Relaxed structures: CrOsHgZn

In CrOsHgZn at 8 GPa, every Cr atom was replaced by Mo or Ta. Each began in the structure of CrOsHgZn, and the atoms and the lattice relaxed at 8 GPa within its symmetry.

MoOsHgZn (P4mm), at 8 GPa, relaxed in PBEsol (VASP):
{"group": "P4mm", "cell": {"a": 3.033, "c": 6.477}, "sites": [["Hg", "1b", 0.5, 0.5, 0.2553], ["Mo", "1a", 0, 0, 0.9629], ["Os", "1a", 0, 0, 0.5412], ["Zn", "1b", 0.5, 0.5, 0.7406]]}

TaOsHgZn (P4mm), at 8 GPa, relaxed in PBEsol (VASP):
{"group": "P4mm", "cell": {"a": 3.227, "c": 6.019}, "sites": [["Hg", "1b", 0.5, 0.5, 0.2608], ["Os", "1a", 0, 0, 0.5465], ["Ta", "1a", 0, 0, 0.963], ["Zn", "1b", 0.5, 0.5, 0.7296]]}
